Relaxed structures: InGa7Se5S3

Biaxial strain was applied to InGa7Se5S3 in the (0001) plane. Positive strain is tensile. Indices refer to the conventional cell of the ordered crystal (P3m1). The atoms and the rest of the lattice relaxed, so that the only stress is the imposed one.

InGa7Se5S3 (P3m1), relaxed in rev-vdW-DF2 (VASP):
{"group": "P3m1", "cell": {"a": 3.756, "c": 31.798}, "sites": [["Ga", "1a", 0, 0, 0.2942], ["Ga", "1a", 0, 0, 0.7072], ["Ga", "1a", 0, 0, 0.7844], ["Ga", "1b", "1/3", "2/3", 0.0373], ["Ga", "1b", "1/3", "2/3", 0.4621], ["Ga", "1b", "1/3", "2/3", 0.5392], ["Ga", "1b", "1/3", "2/3", 0.9602], ["In", "1a", 0, 0, 0.2115], ["S", "1a", 0, 0, 0.4298], ["S", "1c", "2/3", "1/3", 0.1716], ["S", "1c", "2/3", "1/3", 0.675], ["Se", "1a", 0, 0, 0.0747], ["Se", "1a", 0, 0, 0.5766], ["Se", "1a", 0, 0, 0.9225], ["Se", "1c", "2/3", "1/3", 0.3319], ["Se", "1c", "2/3", "1/3", 0.8218]]}

InGa7Se5S3 (P3m1), relaxed in r2SCAN+D3(BJ) (VASP):
{"group": "P3m1", "cell": {"a": 3.724, "c": 31.859}, "sites": [["Ga", "1a", 0, 0, 0.2941], ["Ga", "1a", 0, 0, 0.7075], ["Ga", "1a", 0, 0, 0.7839], ["Ga", "1b", "1/3", "2/3", 0.037], ["Ga", "1b", "1/3", "2/3", 0.4623], ["Ga", "1b", "1/3", "2/3", 0.5387], ["Ga", "1b", "1/3", "2/3", 0.9607], ["In", "1a", 0, 0, 0.2122], ["S", "1a", 0, 0, 0.4307], ["S", "1c", "2/3", "1/3", 0.1729], ["S", "1c", "2/3", "1/3", 0.6759], ["Se", "1a", 0, 0, 0.0736], ["Se", "1a", 0, 0, 0.5753], ["Se", "1a", 0, 0, 0.9239], ["Se", "1c", "2/3", "1/3", 0.3309], ["Se", "1c", "2/3", "1/3", 0.8205]]}

InGa7Se5S3 (P3m1), -1.5% biaxial strain in the (0001) plane, relaxed in HSE06+D3 (VASP):
{"group": "P3m1", "cell": {"a": 3.673, "c": 32.706}, "sites": [["Ga", "1a", 0, 0, 0.293], ["Ga", "1a", 0, 0, 0.7085], ["Ga", "1a", 0, 0, 0.7834], ["Ga", "1b", "1/3", "2/3", 0.0361], ["Ga", "1b", "1/3", "2/3", 0.463], ["Ga", "1b", "1/3", "2/3", 0.538], ["Ga", "1b", "1/3", "2/3", 0.9613], ["In", "1a", 0, 0, 0.2129], ["S", "1a", 0, 0, 0.4316], ["S", "1c", "2/3", "1/3", 0.174], ["S", "1c", "2/3", "1/3", 0.6771], ["Se", "1a", 0, 0, 0.0725], ["Se", "1a", 0, 0, 0.5743], ["Se", "1a", 0, 0, 0.9248], ["Se", "1c", "2/3", "1/3", 0.3295], ["Se", "1c", "2/3", "1/3", 0.8198]]}

InGa7Se5S3 (P3m1), -1.5% biaxial strain in the (0001) plane, relaxed in rev-vdW-DF2 (VASP):
{"group": "P3m1", "cell": {"a": 3.7, "c": 32.096}, "sites": [["Ga", "1a", 0, 0, 0.2938], ["Ga", "1a", 0, 0, 0.7077], ["Ga", "1a", 0, 0, 0.7841], ["Ga", "1b", "1/3", "2/3", 0.0369], ["Ga", "1b", "1/3", "2/3", 0.4624], ["Ga", "1b", "1/3", "2/3", 0.5388], ["Ga", "1b", "1/3", "2/3", 0.9606], ["In", "1a", 0, 0, 0.212], ["S", "1a", 0, 0, 0.4296], ["S", "1c", "2/3", "1/3", 0.1714], ["S", "1c", "2/3", "1/3", 0.6749], ["Se", "1a", 0, 0, 0.0748], ["Se", "1a", 0, 0, 0.5766], ["Se", "1a", 0, 0, 0.9225], ["Se", "1c", "2/3", "1/3", 0.3319], ["Se", "1c", "2/3", "1/3", 0.822]]}

InGa7Se5S3 (P3m1), -1.5% biaxial strain in the (0001) plane, relaxed in r2SCAN+D3(BJ) (VASP):
{"group": "P3m1", "cell": {"a": 3.668, "c": 32.147}, "sites": [["Ga", "1a", 0, 0, 0.2937], ["Ga", "1a", 0, 0, 0.708], ["Ga", "1a", 0, 0, 0.7836], ["Ga", "1b", "1/3", "2/3", 0.0363], ["Ga", "1b", "1/3", "2/3", 0.4629], ["Ga", "1b", "1/3", "2/3", 0.5386], ["Ga", "1b", "1/3", "2/3", 0.9608], ["In", "1a", 0, 0, 0.2126], ["S", "1a", 0, 0, 0.4308], ["S", "1c", "2/3", "1/3", 0.1725], ["S", "1c", "2/3", "1/3", 0.6759], ["Se", "1a", 0, 0, 0.0734], ["Se", "1a", 0, 0, 0.5756], ["Se", "1a", 0, 0, 0.9236], ["Se", "1c", "2/3", "1/3", 0.3309], ["Se", "1c", "2/3", "1/3", 0.8207]]}

InGa7Se5S3 (P3m1), -3% biaxial strain in the (0001) plane, relaxed in HSE06+D3 (VASP):
{"group": "P3m1", "cell": {"a": 3.617, "c": 33.029}, "sites": [["Ga", "1a", 0, 0, 0.2924], ["Ga", "1a", 0, 0, 0.7092], ["Ga", "1a", 0, 0, 0.7833], ["Ga", "1b", "1/3", "2/3", 0.0358], ["Ga", "1b", "1/3", "2/3", 0.4633], ["Ga", "1b", "1/3", "2/3", 0.5375], ["Ga", "1b", "1/3", "2/3", 0.9618], ["In", "1a", 0, 0, 0.2132], ["S", "1a", 0, 0, 0.4315], ["S", "1c", "2/3", "1/3", 0.1737], ["S", "1c", "2/3", "1/3", 0.6773], ["Se", "1a", 0, 0, 0.0726], ["Se", "1a", 0, 0, 0.5743], ["Se", "1a", 0, 0, 0.9248], ["Se", "1c", "2/3", "1/3", 0.3293], ["Se", "1c", "2/3", "1/3", 0.8202]]}

InGa7Se5S3 (P3m1), -3% biaxial strain in the (0001) plane, relaxed in rev-vdW-DF2 (VASP):
{"group": "P3m1", "cell": {"a": 3.644, "c": 32.398}, "sites": [["Ga", "1a", 0, 0, 0.2934], ["Ga", "1a", 0, 0, 0.7083], ["Ga", "1a", 0, 0, 0.7839], ["Ga", "1b", "1/3", "2/3", 0.0366], ["Ga", "1b", "1/3", "2/3", 0.4625], ["Ga", "1b", "1/3", "2/3", 0.5381], ["Ga", "1b", "1/3", "2/3", 0.9611], ["In", "1a", 0, 0, 0.2125], ["S", "1a", 0, 0, 0.4293], ["S", "1c", "2/3", "1/3", 0.1712], ["S", "1c", "2/3", "1/3", 0.675], ["Se", "1a", 0, 0, 0.0749], ["Se", "1a", 0, 0, 0.5764], ["Se", "1a", 0, 0, 0.9226], ["Se", "1c", "2/3", "1/3", 0.3319], ["Se", "1c", "2/3", "1/3", 0.8223]]}

InGa7Se5S3 (P3m1), -3% biaxial strain in the (0001) plane, relaxed in r2SCAN+D3(BJ) (VASP):
{"group": "P3m1", "cell": {"a": 3.612, "c": 32.412}, "sites": [["Ga", "1a", 0, 0, 0.2937], ["Ga", "1a", 0, 0, 0.7086], ["Ga", "1a", 0, 0, 0.7835], ["Ga", "1b", "1/3", "2/3", 0.0357], ["Ga", "1b", "1/3", "2/3", 0.4629], ["Ga", "1b", "1/3", "2/3", 0.5378], ["Ga", "1b", "1/3", "2/3", 0.961], ["In", "1a", 0, 0, 0.2133], ["S", "1a", 0, 0, 0.4303], ["S", "1c", "2/3", "1/3", 0.1726], ["S", "1c", "2/3", "1/3", 0.6759], ["Se", "1a", 0, 0, 0.0733], ["Se", "1a", 0, 0, 0.5754], ["Se", "1a", 0, 0, 0.9232], ["Se", "1c", "2/3", "1/3", 0.3314], ["Se", "1c", "2/3", "1/3", 0.8211]]}

InGa7Se5S3 (P3m1), -4.5% biaxial strain in the (0001) plane, relaxed in HSE06+D3 (VASP):
{"group": "P3m1", "cell": {"a": 3.561, "c": 33.209}, "sites": [["Ga", "1a", 0, 0, 0.2923], ["Ga", "1a", 0, 0, 0.7092], ["Ga", "1a", 0, 0, 0.7829], ["Ga", "1b", "1/3", "2/3", 0.0355], ["Ga", "1b", "1/3", "2/3", 0.4638], ["Ga", "1b", "1/3", "2/3", 0.5374], ["Ga", "1b", "1/3", "2/3", 0.9619], ["In", "1a", 0, 0, 0.2136], ["S", "1a", 0, 0, 0.4312], ["S", "1c", "2/3", "1/3", 0.1734], ["S", "1c", "2/3", "1/3", 0.6767], ["Se", "1a", 0, 0, 0.0729], ["Se", "1a", 0, 0, 0.5748], ["Se", "1a", 0, 0, 0.9244], ["Se", "1c", "2/3", "1/3", 0.3298], ["Se", "1c", "2/3", "1/3", 0.8203]]}

InGa7Se5S3 (P3m1), -4.5% biaxial strain in the (0001) plane, relaxed in rev-vdW-DF2 (VASP):
{"group": "P3m1", "cell": {"a": 3.587, "c": 32.674}, "sites": [["Ga", "1a", 0, 0, 0.2931], ["Ga", "1a", 0, 0, 0.7086], ["Ga", "1a", 0, 0, 0.7834], ["Ga", "1b", "1/3", "2/3", 0.0361], ["Ga", "1b", "1/3", "2/3", 0.463], ["Ga", "1b", "1/3", "2/3", 0.5379], ["Ga", "1b", "1/3", "2/3", 0.9614], ["In", "1a", 0, 0, 0.2129], ["S", "1a", 0, 0, 0.4292], ["S", "1c", "2/3", "1/3", 0.1711], ["S", "1c", "2/3", "1/3", 0.6748], ["Se", "1a", 0, 0, 0.0749], ["Se", "1a", 0, 0, 0.5767], ["Se", "1a", 0, 0, 0.9224], ["Se", "1c", "2/3", "1/3", 0.332], ["Se", "1c", "2/3", "1/3", 0.8223]]}

InGa7Se5S3 (P3m1), -4.5% biaxial strain in the (0001) plane, relaxed in r2SCAN+D3(BJ) (VASP):
{"group": "P3m1", "cell": {"a": 3.556, "c": 32.673}, "sites": [["Ga", "1a", 0, 0, 0.2934], ["Ga", "1a", 0, 0, 0.709], ["Ga", "1a", 0, 0, 0.7833], ["Ga", "1b", "1/3", "2/3", 0.0354], ["Ga", "1b", "1/3", "2/3", 0.4632], ["Ga", "1b", "1/3", "2/3", 0.5374], ["Ga", "1b", "1/3", "2/3", 0.9613], ["In", "1a", 0, 0, 0.2138], ["S", "1a", 0, 0, 0.43], ["S", "1c", "2/3", "1/3", 0.1724], ["S", "1c", "2/3", "1/3", 0.6758], ["Se", "1a", 0, 0, 0.0735], ["Se", "1a", 0, 0, 0.5755], ["Se", "1a", 0, 0, 0.923], ["Se", "1c", "2/3", "1/3", 0.3316], ["Se", "1c", "2/3", "1/3", 0.8214]]}

InGa7Se5S3 (P3m1), -4.5% biaxial strain in the (0001) plane, other dimensions held, relaxed in HSE06+D3 (VASP):
{"group": "P3m1", "cell": {"a": 3.561, "c": 32.492}, "sites": [["Ga", "1a", 0, 0, 0.2931], ["Ga", "1a", 0, 0, 0.7087], ["Ga", "1a", 0, 0, 0.7837], ["Ga", "1b", "1/3", "2/3", 0.036], ["Ga", "1b", "1/3", "2/3", 0.463], ["Ga", "1b", "1/3", "2/3", 0.5381], ["Ga", "1b", "1/3", "2/3", 0.9611], ["In", "1a", 0, 0, 0.2129], ["S", "1a", 0, 0, 0.4299], ["S", "1c", "2/3", "1/3", 0.1719], ["S", "1c", "2/3", "1/3", 0.6756], ["Se", "1a", 0, 0, 0.0741], ["Se", "1a", 0, 0, 0.5762], ["Se", "1a", 0, 0, 0.9228], ["Se", "1c", "2/3", "1/3", 0.3313], ["Se", "1c", "2/3", "1/3", 0.8219]]}

InGa7Se5S3 (P3m1), -4.5% biaxial strain in the (0001) plane, other dimensions held, relaxed in rev-vdW-DF2 (VASP):
{"group": "P3m1", "cell": {"a": 3.587, "c": 31.796}, "sites": [["Ga", "1a", 0, 0, 0.2941], ["Ga", "1a", 0, 0, 0.7076], ["Ga", "1a", 0, 0, 0.7842], ["Ga", "1b", "1/3", "2/3", 0.0368], ["Ga", "1b", "1/3", "2/3", 0.4623], ["Ga", "1b", "1/3", "2/3", 0.5388], ["Ga", "1b", "1/3", "2/3", 0.9605], ["In", "1a", 0, 0, 0.2122], ["S", "1a", 0, 0, 0.4278], ["S", "1c", "2/3", "1/3", 0.1693], ["S", "1c", "2/3", "1/3", 0.6732], ["Se", "1a", 0, 0, 0.0765], ["Se", "1a", 0, 0, 0.5784], ["Se", "1a", 0, 0, 0.9206], ["Se", "1c", "2/3", "1/3", 0.3339], ["Se", "1c", "2/3", "1/3", 0.8239]]}

InGa7Se5S3 (P3m1), -4.5% biaxial strain in the (0001) plane, other dimensions held, relaxed in r2SCAN+D3(BJ) (VASP):
{"group": "P3m1", "cell": {"a": 3.556, "c": 31.854}, "sites": [["Ga", "1a", 0, 0, 0.294], ["Ga", "1a", 0, 0, 0.7077], ["Ga", "1a", 0, 0, 0.7835], ["Ga", "1b", "1/3", "2/3", 0.0365], ["Ga", "1b", "1/3", "2/3", 0.4628], ["Ga", "1b", "1/3", "2/3", 0.5387], ["Ga", "1b", "1/3", "2/3", 0.9608], ["In", "1a", 0, 0, 0.2128], ["S", "1a", 0, 0, 0.429], ["S", "1c", "2/3", "1/3", 0.1705], ["S", "1c", "2/3", "1/3", 0.6739], ["Se", "1a", 0, 0, 0.0753], ["Se", "1a", 0, 0, 0.5775], ["Se", "1a", 0, 0, 0.9217], ["Se", "1c", "2/3", "1/3", 0.333], ["Se", "1c", "2/3", "1/3", 0.8224]]}
